Relaxed structures: Ge3Sn3N8

A uniaxial stress strained Ge3Sn3N8 along [001]. Positive strain is tensile. Indices refer to the conventional cell of the ordered crystal (Pm). The atoms and the rest of the lattice relaxed, so that the only stress is the imposed one.

Ge3Sn3N8 (Pm), -2% uniaxial strain along [001], relaxed in PBE (GPAW):
{"group": "Pm", "cell": {"a": 8.369, "b": 3.287, "c": 8.513, "beta": 118.33}, "sites": [["Ge", "1a", 0.2391, 0, 0.8405], ["Ge", "1b", 0.4003, 0.5, 0.2236], ["Ge", "1b", 0.7621, 0.5, 0.1682], ["N", "1a", 0.3225, 0, 0.2829], ["N", "1a", 0.3321, 0, 0.6822], ["N", "1a", 0.7282, 0, 0.0436], ["N", "1a", 0.9895, 0, 0.6954], ["N", "1b", 0.0036, 0.5, 0.3549], ["N", "1b", 0.3059, 0.5, 0.9734], ["N", "1b", 0.6513, 0.5, 0.3117], ["N", "1b", 0.6524, 0.5, 0.6646], ["Sn", "1a", 0.1673, 0, 0.4137], ["Sn", "1a", 0.6037, 0, 0.7689], ["Sn", "1b", 0.8421, 0.5, 0.5765]]}

Ge3Sn3N8 (Pm), -1% uniaxial strain along [001], relaxed in PBE (GPAW):
{"group": "Pm", "cell": {"a": 8.454, "b": 3.286, "c": 8.503, "beta": 118.75}, "sites": [["Ge", "1a", 0.2405, 0, 0.8395], ["Ge", "1b", 0.403, 0.5, 0.2251], ["Ge", "1b", 0.7599, 0.5, 0.1687], ["N", "1a", 0.3263, 0, 0.2854], ["N", "1a", 0.3302, 0, 0.6792], ["N", "1a", 0.7214, 0, 0.0432], ["N", "1a", 0.9917, 0, 0.6946], ["N", "1b", 0.0033, 0.5, 0.349], ["N", "1b", 0.3076, 0.5, 0.9734], ["N", "1b", 0.6529, 0.5, 0.3144], ["N", "1b", 0.6561, 0.5, 0.67], ["Sn", "1a", 0.165, 0, 0.4087], ["Sn", "1a", 0.5999, 0, 0.7678], ["Sn", "1b", 0.8421, 0.5, 0.5811]]}

Ge3Sn3N8 (Pm), +1% uniaxial strain along [001], relaxed in PBE (GPAW):
{"group": "Pm", "cell": {"a": 8.483, "b": 3.284, "c": 8.599, "beta": 119.36}, "sites": [["Ge", "1a", 0.4054, 0, 0.2429], ["Ge", "1b", 0.1801, 0.5, 0.4085], ["Ge", "1b", 0.5858, 0.5, 0.7556], ["N", "1a", 0.0431, 0, 0.3345], ["N", "1a", 0.3045, 0, 0.9958], ["N", "1a", 0.6534, 0, 0.3267], ["N", "1a", 0.663, 0, 0.7055], ["N", "1b", 0.3358, 0.5, 0.6562], ["N", "1b", 0.3364, 0.5, 0.3095], ["N", "1b", 0.6692, 0.5, 0.0025], ["N", "1b", 0.9817, 0.5, 0.6654], ["Sn", "1a", 0.7625, 0, 0.1609], ["Sn", "1a", 0.8274, 0, 0.5933], ["Sn", "1b", 0.2517, 0.5, 0.8427]]}

Ge3Sn3N8 (Pm), +2% uniaxial strain along [001], relaxed in PBE (GPAW):
{"group": "Pm", "cell": {"a": 8.474, "b": 3.282, "c": 8.573, "beta": 118.55}, "sites": [["Ge", "1a", 0.4079, 0, 0.2443], ["Ge", "1b", 0.181, 0.5, 0.4109], ["Ge", "1b", 0.5826, 0.5, 0.7531], ["N", "1a", 0.0437, 0, 0.3385], ["N", "1a", 0.3096, 0, 0.9978], ["N", "1a", 0.6537, 0, 0.696], ["N", "1a", 0.655, 0, 0.3254], ["N", "1b", 0.3339, 0.5, 0.6576], ["N", "1b", 0.3367, 0.5, 0.3096], ["N", "1b", 0.6781, 0.5, 0.0013], ["N", "1b", 0.9791, 0.5, 0.6724], ["Sn", "1a", 0.7656, 0, 0.1589], ["Sn", "1a", 0.8257, 0, 0.5908], ["Sn", "1b", 0.2474, 0.5, 0.8435]]}

Ge3Sn3N8 (Pm), +2% uniaxial strain along [001], other dimensions held, relaxed in PBE (GPAW):
{"group": "Pm", "cell": {"a": 8.534, "b": 3.285, "c": 8.666, "beta": 119.16}, "sites": [["Ge", "1a", 0.4056, 0, 0.241], ["Ge", "1b", 0.1824, 0.5, 0.4099], ["Ge", "1b", 0.585, 0.5, 0.7569], ["N", "1a", 0.0448, 0, 0.3375], ["N", "1a", 0.3084, 0, 0.9952], ["N", "1a", 0.6535, 0, 0.3259], ["N", "1a", 0.6584, 0, 0.7022], ["N", "1b", 0.3354, 0.5, 0.6572], ["N", "1b", 0.3357, 0.5, 0.3076], ["N", "1b", 0.6758, 0.5, 0.0037], ["N", "1b", 0.9785, 0.5, 0.6685], ["Sn", "1a", 0.7648, 0, 0.162], ["Sn", "1a", 0.8239, 0, 0.5918], ["Sn", "1b", 0.2478, 0.5, 0.8406]]}
